Relaxed structures: In4Sb3P

A uniaxial stress strained In4Sb3P along [110]. Positive strain is tensile. Indices refer to the conventional cell of the ordered crystal (P-43m). The atoms and the rest of the lattice relaxed, so that the only stress is the imposed one.

In4Sb3P (P-43m), relaxed in AM05 (VASP):
{"group": "P-43m", "cell": {"a": 6.377}, "sites": [["In", "4e", 0.2631, 0.2631, 0.7369], ["P", "1b", 0.5, 0.5, 0.5], ["Sb", "3d", 0, 0, 0.5]]}

In4Sb3P (P-43m), -1.5% uniaxial strain along [110], relaxed in LDA (our DFT code):
{"group": "Cmm2", "cell": {"a": 8.766, "b": 8.909, "c": 6.343}, "sites": [["In", "4d", 0.2379, 0.5, 0.9885], ["In", "4e", 0, 0.264, 0.5144], ["P", "2b", 0, 0.5, 0.7503], ["Sb", "2a", 0, 0, 0.7465], ["Sb", "4c", 0.25, 0.25, 0.2486]]}

In4Sb3P (P-43m), -0.75% uniaxial strain along [110], relaxed in LDA (our DFT code):
{"group": "Cmm2", "cell": {"a": 8.833, "b": 8.905, "c": 6.319}, "sites": [["In", "4d", 0.2372, 0.5, 0.9878], ["In", "4e", 0, 0.2632, 0.5138], ["P", "2b", 0, 0.5, 0.7497], ["Sb", "2a", 0, 0, 0.7488], ["Sb", "4c", 0.25, 0.25, 0.2492]]}

In4Sb3P (P-43m), +0.75% uniaxial strain along [110], relaxed in LDA (our DFT code):
{"group": "Cmm2", "cell": {"a": 8.898, "b": 8.967, "c": 6.266}, "sites": [["In", "4d", 0.2373, 0, 0.4877], ["In", "4e", 0, 0.2368, 0.0137], ["P", "2a", 0, 0, 0.2498], ["Sb", "2b", 0, 0.5, 0.2488], ["Sb", "4c", 0.25, 0.25, 0.7493]]}

In4Sb3P (P-43m), +1.5% uniaxial strain along [110], relaxed in LDA (our DFT code):
{"group": "Cmm2", "cell": {"a": 8.898, "b": 9.033, "c": 6.238}, "sites": [["In", "4d", 0.2375, 0, 0.4883], ["In", "4e", 0, 0.2367, 0.0144], ["P", "2a", 0, 0, 0.2497], ["Sb", "2b", 0, 0.5, 0.2476], ["Sb", "4c", 0.25, 0.25, 0.7487]]}

In4Sb3P (P-43m), +1.5% uniaxial strain along [110], relaxed in AM05 (VASP):
{"group": "Cmm2", "cell": {"a": 9.018, "b": 9.155, "c": 6.325}, "sites": [["In", "4d", 0.2376, 0, 0.4881], ["In", "4e", 0, 0.2363, 0.0143], ["P", "2a", 0, 0, 0.2501], ["Sb", "2b", 0, 0.5, 0.2473], ["Sb", "4c", 0.25, 0.25, 0.7489]]}

In4Sb3P (P-43m), +1.5% uniaxial strain along [110], relaxed in r2SCAN (our DFT code):
{"group": "Cmm2", "cell": {"a": 9.037, "b": 9.175, "c": 6.343}, "sites": [["In", "4d", 0.2381, 0, 0.4882], ["In", "4e", 0, 0.2362, 0.0142], ["P", "2a", 0, 0, 0.2505], ["Sb", "2b", 0, 0.5, 0.2468], ["Sb", "4c", 0.25, 0.25, 0.7489]]}

In4Sb3P (P-43m), +1.5% uniaxial strain along [110], relaxed in PBEsol (SIESTA):
{"group": "Cmm2", "cell": {"a": 9.018, "b": 9.16, "c": 6.33}, "sites": [["In", "4d", 0.2382, 0, 0.4885], ["In", "4e", 0, 0.2364, 0.0142], ["P", "2a", 0, 0, 0.2504], ["Sb", "2b", 0, 0.5, 0.2467], ["Sb", "4c", 0.25, 0.25, 0.7488]]}

In4Sb3P (P-43m), +1.5% uniaxial strain along [110], other dimensions held, relaxed in LDA (our DFT code):
{"group": "Cmm2", "cell": {"a": 8.9, "b": 9.033, "c": 6.293}, "sites": [["In", "4d", 0.2379, 0, 0.4883], ["In", "4e", 0, 0.2363, 0.0143], ["P", "2a", 0, 0, 0.2503], ["Sb", "2b", 0, 0.5, 0.247], ["Sb", "4c", 0.25, 0.25, 0.7488]]}
